Crystal record: TaMoO4 (P-421m)

This crystal was built from TaNbO4 (P-421m; itself made from NbO2 by substitution) by replacing Nb by Mo.

Method
PBEsol: plane-wave DFT (VASP), gave the structure
PET-OMat-S: machine-learned potential, relaxed for itself

Computing times, on virtual CPUs of a shared server
Method | k-points | One run
PBEsol (VASP) | 7×7×6 | 3.2 min on 1 CPU
PET-OMat-S | n/a | under 1 s on 1 CPU
One run is the wall time to compute the 12-atom cell from scratch, at fixed geometry with those k-points, plus any analysis of its bands, orbitals and charges, which differs between methods.

Structure
data_TaMoO4
_symmetry_space_group_name_H-M 'P-421m'
_symmetry_Int_Tables_number 113
_cell_length_a 4.899
_cell_length_b 4.899
_cell_length_c 5.653
_cell_angle_alpha 90
_cell_angle_beta 90
_cell_angle_gamma 90
loop_
_atom_site_label
_atom_site_fract_x
_atom_site_fract_y
_atom_site_fract_z
O1 0.2913 0.2087 0.378
O2 0.2183 0.7183 0.1188
Mo1 0.5 0 0.1135
Ta1 0 0.5 0.3591

Ta has 6 O at 2.02 to 2.07 Å; Mo has 6 O at 1.95 to 2.08 Å.

Properties
Method | Formation energy (eV/atom) | Volume per atom (Å³) | Bulk modulus (GPa)
PBEsol | −2.377 | 11.30 | n/a
PET-OMat-S | n/a | 12.43 | 204

It has no band gap in PBEsol. Local-orbital PBE in the program CP2K has no result, as its relaxation didn't settle in 14 steps.

Stability
At 0 K, PET-OMat-S finds no imaginary vibration in a supercell of 48 atoms.